Relaxed structures: Ba7Sb4O

One point defect at a time was put into Ba7Sb4O: Sb vacancy (8-fold site); Sb vacancy (7-fold site); Ba vacancy (site 4 of 4). The perfect cell has 36 atoms. Its lattice was held, and the atoms relaxed.

Ba7Sb4O (C2/m), relaxed in r2SCAN:
{"group": "C2/m", "cell": {"a": 18.205, "b": 5.769, "c": 12.488, "beta": 128.14}, "sites": [["Ba", "2a", 0, 0, 0], ["Ba", "4i", 0.0683, 0.5, 0.2376], ["Ba", "4i", 0.1415, 0, 0.5346], ["Ba", "4i", 0.2096, 0.5, 0.8588], ["O", "2b", 0, 0.5, 0], ["Sb", "4i", 0.0816, 0, 0.7881], ["Sb", "4i", 0.2217, 0, 0.3357]]}

Ba7Sb4O (C2/m), relaxed in PBEsol:
{"group": "C2/m", "cell": {"a": 17.84, "b": 5.678, "c": 12.222, "beta": 127.7}, "sites": [["Ba", "2a", 0, 0, 0], ["Ba", "4i", 0.0689, 0.5, 0.24], ["Ba", "4i", 0.1409, 0, 0.5363], ["Ba", "4i", 0.2101, 0.5, 0.861], ["O", "2b", 0, 0.5, 0], ["Sb", "4i", 0.0807, 0, 0.7865], ["Sb", "4i", 0.2213, 0, 0.3371]]}

A neutral Sb vacancy (8-fold site) in Ba7Sb4O (C2/m), 36-atom cell, relaxed in r2SCAN:
35
Lattice="-7.7375 0 9.8027 9.1024 -8.6539 0.0233 9.1024 8.6539 0.0233" pbc="T T T"
Ba 9.119 3.171 0.033
O 9.136 5.769 0.026
Ba 9.119 8.368 0.033
Ba 9.055 -2.885 0.074
Ba 4.216 0.008 1.398
Ba 13.318 2.876 1.422
Ba 13.35 -2.885 1.561
Sb 6.011 2.901 2.047
Sb 5.972 -2.885 2.08
Sb 15.114 -0.016 2.071
Ba 8.538 -5.839 2.302
Ba 8.538 0.069 2.302
Ba 8.503 5.769 2.499
Sb 1.442 -0.032 3.306
Sb 10.545 2.917 3.329
Sb 10.572 -2.885 3.373
Ba 2.968 -2.885 4.582
Ba 12.019 0.048 4.617
Ba 2.916 2.836 4.593
Ba 7.621 -2.885 5.161
Ba -1.59 0.029 5.24
Ba 7.513 2.856 5.263
Sb -0.015 -2.885 6.497
Sb 8.987 -0.033 6.579
Sb -0.116 2.918 6.555
Ba 2.006 5.769 7.361
Ba 1.832 -5.882 7.521
Ba 1.832 0.113 7.521
Sb -4.619 0.014 7.741
Sb 4.483 2.87 7.764
Ba -2.807 -2.885 8.398
Ba 6.21 -0.06 8.445
Ba -2.892 2.945 8.422
O 1.384 -5.553 9.818
O 1.384 -0.217 9.818

A neutral Sb vacancy (8-fold site) in Ba7Sb4O (C2/m), 36-atom cell, relaxed in PBEsol:
35
Lattice="-7.5403 0 9.6185 8.9195 -8.5169 0.0616 8.9195 8.5169 0.0616" pbc="T T T"
Ba 8.892 -2.839 0.107
Ba 8.936 3.116 0.072
O 8.957 5.678 0.066
Ba 8.936 8.24 0.072
Ba 4.141 0.007 1.372
Ba 13.06 2.832 1.433
Ba 13.087 -2.839 1.563
Sb 5.866 -2.839 2.092
Sb 14.821 -0.018 2.118
Sb 5.901 2.857 2.057
Ba 8.373 -5.75 2.32
Ba 8.373 0.072 2.32
Ba 8.326 5.678 2.506
Sb 1.416 -0.035 3.279
Sb 10.335 2.874 3.341
Sb 10.349 -2.839 3.371
Ba 2.947 -2.839 4.515
Ba 2.891 2.794 4.517
Ba 11.81 0.045 4.579
Ba 7.459 -2.839 5.143
Ba -1.554 0.03 5.166
Ba 7.365 2.809 5.227
Sb 0.029 -2.839 6.382
Sb -0.077 2.876 6.442
Sb 8.842 -0.037 6.503
Ba 2.011 5.678 7.246
Ba 1.837 -5.802 7.386
Ba 1.837 0.124 7.386
Sb -4.499 0.011 7.582
Sb 4.421 2.828 7.643
Ba -2.713 -2.839 8.283
Ba -2.81 2.895 8.306
Ba 6.109 -0.056 8.368
O 1.408 -5.465 9.667
O 1.408 -0.213 9.667

A neutral Sb vacancy (7-fold site) in Ba7Sb4O (C2/m), 36-atom cell, spin-polarized, relaxed in r2SCAN:
35
Lattice="-7.7375 0 9.8027 9.1024 -8.6539 0.0233 9.1024 8.6539 0.0233" pbc="T T T"
O 9.096 -5.976 0.033
O 9.128 0 0.03
O 9.096 5.976 0.033
Ba 13.308 -2.869 1.421
Ba 13.308 2.869 1.421
Ba 4.064 0 1.587
Sb 5.974 -2.87 2.061
Sb 15.142 0 2.118
Sb 5.974 2.87 2.061
Ba 8.481 -5.687 2.303
Ba 8.481 5.687 2.303
Ba 8.426 0 2.494
Sb 10.541 -2.895 3.317
Sb 10.541 2.895 3.317
Ba 3.028 -2.891 4.588
Ba 12.013 0 4.622
Ba 3.028 2.891 4.588
Ba 7.525 -2.894 5.271
Ba -1.75 0 5.321
Ba 7.525 2.894 5.271
Sb -0.031 -2.797 6.438
Sb -0.031 2.797 6.438
Sb 9.045 0 6.493
Ba 2.059 0 7.385
Ba 1.969 -5.713 7.542
Ba 1.969 5.713 7.542
Sb 4.474 -2.936 7.806
Sb -4.609 0 7.777
Sb 4.474 2.936 7.806
Ba 6.243 0 8.334
Ba -2.783 -2.857 8.432
Ba -2.783 2.857 8.432
Ba 1.389 -2.614 9.821
Ba 10.393 0 9.769
Ba 1.389 2.614 9.821

A neutral Sb vacancy (7-fold site) in Ba7Sb4O (C2/m), 36-atom cell, spin-polarized, relaxed in PBEsol (doubtful):
35
Lattice="-7.5403 0 9.6185 8.9195 -8.5169 0.0616 8.9195 8.5169 0.0616" pbc="T T T"
O 8.931 -5.889 0.093
O 8.931 5.889 0.093
Ba 13.057 -2.824 1.431
Ba 13.057 2.824 1.431
Ba 3.972 0 1.484
Sb 5.85 -2.796 2.081
Sb 5.85 2.796 2.081
Sb 14.861 0 2.183
Ba 8.303 -5.571 2.337
Ba 8.303 5.571 2.337
Ba 8.274 0 2.495
Sb 10.325 -2.832 3.317
Sb 10.325 2.832 3.317
Ba 2.995 -2.915 4.512
Ba 2.995 2.915 4.512
Ba 11.828 0 4.586
Ba 7.395 -2.869 5.239
Ba 7.395 2.869 5.239
Ba -1.702 0 5.255
Sb 0.015 -2.755 6.326
Sb 0.015 2.755 6.326
Sb 8.891 0 6.424
Ba 2.06 0 7.272
Ba 1.958 -5.613 7.424
Ba 1.958 5.613 7.424
Sb -4.505 0 7.631
Sb 4.419 -2.851 7.661
Sb 4.419 2.851 7.661
Ba -2.71 -2.828 8.293
Ba 6.181 0 8.338
Ba -2.71 2.828 8.293
Ba 1.395 -2.571 9.666
O 1.398 0 9.677
Ba 10.228 0 9.656
Ba 1.395 2.571 9.666

A neutral Ba vacancy (site 4 of 4) in Ba7Sb4O (C2/m), 36-atom cell, spin-polarized, relaxed in r2SCAN:
35
Lattice="-7.7375 0 9.8027 9.1024 -8.6539 0.0233 9.1024 8.6539 0.0233" pbc="T T T"
O 9.15 0 0.443
Ba 4.084 0 1.255
Ba 13.256 -3.028 1.557
Ba 13.256 3.028 1.557
Sb 6.008 -2.775 2.066
Sb 6.008 2.775 2.066
Ba 8.5 -5.629 2.191
Sb 14.905 0 2.168
Ba 8.5 5.629 2.191
Ba 8.369 0 2.725
Sb 1.355 0 3.133
Sb 10.546 -3.06 3.561
Sb 10.546 3.06 3.561
Ba 12.046 0 4.645
Ba 2.97 -2.576 4.71
Ba 2.97 2.576 4.71
Ba -1.411 0 5.156
Ba 7.338 -2.84 5.351
Ba 7.338 2.84 5.351
Sb -0.051 -3.046 6.292
Sb -0.051 3.046 6.292
Sb 8.934 0 6.494
Ba 2.04 -5.752 7.532
Ba 2.04 5.752 7.532
Sb -4.504 0 7.62
Sb 4.6 -3.001 7.842
Sb 4.6 3.001 7.842
Ba -2.681 -2.849 8.391
Ba -2.681 2.849 8.391
Ba 6.134 0 8.512
Ba 1.524 -2.249 9.499
Ba 1.524 2.249 9.499
O 1.323 -6.034 9.75
O 1.323 6.034 9.75
Ba 10.265 0 9.813

A neutral Ba vacancy (site 4 of 4) in Ba7Sb4O (C2/m), 36-atom cell, spin-polarized, relaxed in PBEsol:
35
Lattice="-7.5403 0 9.6185 8.9195 -8.5169 0.0616 8.9195 8.5169 0.0616" pbc="T T T"
O 8.942 0 0.487
Ba 3.986 0 1.305
Ba 13.019 -2.947 1.505
Ba 13.019 2.947 1.505
Sb 5.867 -2.737 2.12
Sb 5.867 2.737 2.12
Ba 8.322 -5.522 2.219
Sb 14.662 0 2.163
Ba 8.322 5.522 2.219
Ba 8.195 0 2.745
Sb 1.279 0 3.176
Sb 10.324 -2.917 3.44
Sb 10.324 2.917 3.44
Ba 2.947 -2.65 4.612
Ba 11.845 0 4.56
Ba 2.947 2.65 4.612
Ba -1.51 0 5.127
Ba 7.307 -2.881 5.296
Ba 7.307 2.881 5.296
Sb 0.001 -2.852 6.26
Sb 0.001 2.852 6.26
Sb 8.836 0 6.437
Ba 2.026 -5.623 7.409
Ba 2.026 5.623 7.409
Sb -4.472 0 7.513
Sb 4.566 -2.984 7.679
Sb 4.566 2.984 7.679
Ba -2.606 -2.754 8.318
Ba 6.022 0 8.348
Ba -2.606 2.754 8.318
Ba 1.551 -2.222 9.388
Ba 1.551 2.222 9.388
O 1.35 -5.931 9.617
O 1.35 5.931 9.617
Ba 10.124 0 9.697
